Relaxed structures: MoSCl3

In MoSCl3, one Cl atom in 24 (site 2 of 3) was replaced by O or Se. All runs used one cell of 40 atoms, in which the atoms and the lattice relaxed.

MoSCl3 (P-1), spin-polarized, relaxed in r2SCAN+D3(BJ):
{"group": "P-1", "cell": {"a": 6.407, "b": 8.78, "c": 9.59, "alpha": 81.8, "beta": 70.49, "gamma": 68.62}, "sites": [["Cl", "2i", 0.0234, 0.2731, 0.1176], ["Cl", "2i", 0.0359, 0.0734, 0.6717], ["Cl", "2i", 0.1549, 0.5952, 0.5251], ["Cl", "2i", 0.219, 0.5736, 0.1717], ["Cl", "2i", 0.2751, 0.9049, 0.9749], ["Cl", "2i", 0.414, 0.227, 0.3823], ["Mo", "2i", 0.0717, 0.1821, 0.8862], ["Mo", "2i", 0.1399, 0.3179, 0.6138], ["S", "2i", 0.3021, 0.3631, 0.7914], ["S", "2i", 0.4565, 0.137, 0.7086]]}

MoSCl3 (P-1), spin-polarized, relaxed in rVV10:
{"group": "P-1", "cell": {"a": 6.374, "b": 8.798, "c": 9.615, "alpha": 82.81, "beta": 70.65, "gamma": 68.77}, "sites": [["Cl", "2i", 0.0211, 0.2754, 0.1214], ["Cl", "2i", 0.0343, 0.071, 0.669], ["Cl", "2i", 0.1606, 0.5953, 0.5253], ["Cl", "2i", 0.2257, 0.5711, 0.169], ["Cl", "2i", 0.2812, 0.9047, 0.9747], ["Cl", "2i", 0.4178, 0.2246, 0.3786], ["Mo", "2i", 0.0707, 0.1825, 0.8871], ["Mo", "2i", 0.1403, 0.3175, 0.6129], ["S", "2i", 0.305, 0.3652, 0.7926], ["S", "2i", 0.4628, 0.1348, 0.7074]]}

O substituting for Cl (site 2 of 3) in MoSCl3 (P-1), 1 in 24, spin-polarized, relaxed in r2SCAN+D3(BJ):
40
Lattice="8.0933 -3.0245 0.0396 0.2967 3.2137 9.0235 -8.3505 -9.7367 -0.0677" pbc="T T T"
Cl 0.694 -7.793 0.186
Cl 0.818 -1.323 0.293
Mo -1.569 -7.144 0.999
Mo 6.592 -3.744 1.026
Cl -6.099 -8.282 1.069
Cl 2.126 -5.04 1.123
Cl 4.485 -2.607 1.427
Cl -3.573 -5.907 1.519
S -3.014 -8.91 1.853
S 5.17 -5.55 1.908
S -1.021 -2.47 2.549
S -1.149 -8.904 2.602
O 6.933 -2.622 2.767
Cl -0.655 -5.861 2.927
Mo 5.649 -3.7 3.415
Cl 1.78 -8.113 3.478
Mo -2.615 -7.151 3.459
Cl 1.814 -1.495 3.532
Cl 3.311 -4.311 4.197
Cl -4.842 -7.853 4.285
Cl -3.285 -5.08 4.709
Cl 4.918 -1.632 4.683
Cl -1.698 -1.416 5.437
Mo -5.517 -5.789 5.533
Cl -1.809 -7.838 5.553
Mo 2.692 -2.346 5.55
Cl -7.475 -7.074 6.057
Cl 0.739 -3.664 6.052
S 1.101 -7.073 6.426
S 1.259 -0.64 6.527
S -5.125 -4.028 7.134
S 3.133 -0.68 7.238
Cl 3.674 -3.689 7.433
Cl -4.565 -7.032 7.477
Cl -2.063 -4.634 7.922
Cl 6.239 -1.275 7.91
Mo -6.57 -5.792 7.994
Mo 1.671 -2.476 8.023
Cl -0.747 -8.167 8.847
Cl -0.613 -1.846 8.787

O substituting for Cl (site 2 of 3) in MoSCl3 (P-1), 1 in 24, spin-polarized, relaxed in rVV10:
40
Lattice="8.1293 -3.0318 -0.0405 0.2044 3.2102 9.0627 -8.3487 -9.6571 -0.0073" pbc="T T T"
Cl 0.706 -7.796 0.173
Cl 0.813 -1.358 0.286
Mo -1.571 -7.1 0.997
Mo 6.616 -3.729 0.969
Cl -6.063 -8.221 1.136
Cl 2.167 -5.026 1.135
Cl 4.476 -2.573 1.365
Cl -3.597 -5.834 1.519
S -3.051 -8.881 1.866
S 5.167 -5.555 1.86
S -1.152 -8.884 2.626
S -1.026 -2.467 2.599
O 6.962 -2.597 2.704
Cl -0.646 -5.799 2.958
Cl 1.761 -8.067 3.414
Mo 5.648 -3.685 3.387
Mo -2.639 -7.099 3.492
Cl 1.782 -1.478 3.493
Cl 3.29 -4.334 4.193
Cl -4.889 -7.826 4.326
Cl -3.319 -4.996 4.741
Cl 4.907 -1.592 4.659
Mo 2.66 -2.336 5.539
Cl -1.728 -1.383 5.525
Cl -1.839 -7.783 5.617
Mo -5.572 -5.733 5.577
Cl 0.675 -3.666 6.044
Cl -7.564 -7.028 6.109
S 1.059 -6.998 6.402
S 1.201 -0.608 6.523
S -5.167 -3.948 7.197
S 3.108 -0.644 7.246
Cl 3.649 -3.692 7.459
Cl -4.614 -6.994 7.551
Cl -2.162 -4.59 7.933
Cl 6.15 -1.241 7.861
Mo 1.618 -2.461 8.046
Mo -6.64 -5.73 8.077
Cl -0.684 -1.784 8.821
Cl -0.789 -8.057 8.875

Se substituting for Cl (site 2 of 3) in MoSCl3 (P-1), 1 in 24, spin-polarized, relaxed in r2SCAN+D3(BJ):
40
Lattice="8.1315 -3.1677 -0.0048 0.1966 3.2276 9.0823 -8.184 -9.6382 -0.0305" pbc="T T T"
Cl 0.739 -7.799 0.187
Cl 0.802 -1.399 0.189
Cl -5.91 -8.254 1.013
Mo -1.504 -7.092 1.006
Cl 2.227 -5.048 1.055
Mo 6.71 -3.858 1.057
Cl -3.491 -5.833 1.533
Cl 4.662 -2.654 1.564
S -2.952 -8.858 1.867
S 5.267 -5.616 1.938
S -1.082 -8.834 2.616
S -0.984 -2.414 2.674
Cl -0.575 -5.823 2.945
Se 7.613 -2.519 2.978
Cl 1.872 -8.18 3.44
Mo -2.555 -7.095 3.469
Mo 5.689 -3.843 3.533
Cl 1.924 -1.61 3.497
Cl 3.312 -4.445 4.246
Cl -4.799 -7.791 4.275
Cl -3.225 -5.038 4.731
Cl 4.953 -1.795 4.822
Mo -5.469 -5.734 5.538
Cl -1.765 -7.817 5.56
Mo 2.685 -2.458 5.579
Cl -1.834 -1.541 5.617
Cl -7.449 -7.005 6.063
Cl 0.705 -3.751 6.08
S 1.196 -7.158 6.388
S 1.197 -0.752 6.459
S -5.069 -3.976 7.141
S 3.064 -0.711 7.203
Cl -4.526 -6.992 7.47
Cl 3.616 -3.75 7.494
Mo -6.518 -5.739 8
Cl -2.1 -4.581 7.995
Mo 1.629 -2.505 8.041
Cl 6.068 -1.296 8.019
Cl -0.618 -8.199 8.805
Cl -0.621 -1.806 8.848

Se substituting for Cl (site 2 of 3) in MoSCl3 (P-1), 1 in 24, spin-polarized, relaxed in rVV10:
40
Lattice="8.1648 -3.1631 -0.0736 0.1162 3.2115 9.1208 -8.1986 -9.5766 0.0373" pbc="T T T"
Cl 0.751 -7.798 0.189
Cl 0.804 -1.423 0.19
Mo -1.512 -7.052 1.015
Mo 6.723 -3.845 0.995
Cl -5.913 -8.182 1.096
Cl 2.254 -5.019 1.078
Cl -3.522 -5.766 1.546
Cl 4.654 -2.613 1.507
S -2.996 -8.833 1.886
S 5.244 -5.615 1.889
S -1.09 -8.823 2.646
S -1.003 -2.436 2.697
Se 7.651 -2.492 2.949
Cl -0.57 -5.771 2.987
Cl 1.845 -8.143 3.401
Mo -2.583 -7.053 3.513
Mo 5.694 -3.825 3.508
Cl 1.889 -1.605 3.466
Cl 3.288 -4.467 4.241
Cl -4.846 -7.782 4.334
Cl -3.265 -4.97 4.779
Cl 4.938 -1.756 4.803
Cl -1.793 -7.778 5.632
Mo -5.529 -5.698 5.598
Mo 2.652 -2.455 5.576
Cl -1.858 -1.527 5.688
Cl -7.539 -6.985 6.13
Cl 0.643 -3.764 6.084
S 1.144 -7.091 6.387
S 1.139 -0.725 6.468
S -5.121 -3.915 7.22
S 3.04 -0.684 7.221
Cl 3.593 -3.762 7.524
Cl -4.579 -6.971 7.565
Cl -2.186 -4.56 8.013
Cl 6.003 -1.305 7.967
Mo -6.598 -5.696 8.096
Mo 1.577 -2.499 8.075
Cl -0.686 -8.118 8.838
Cl -0.691 -1.759 8.891
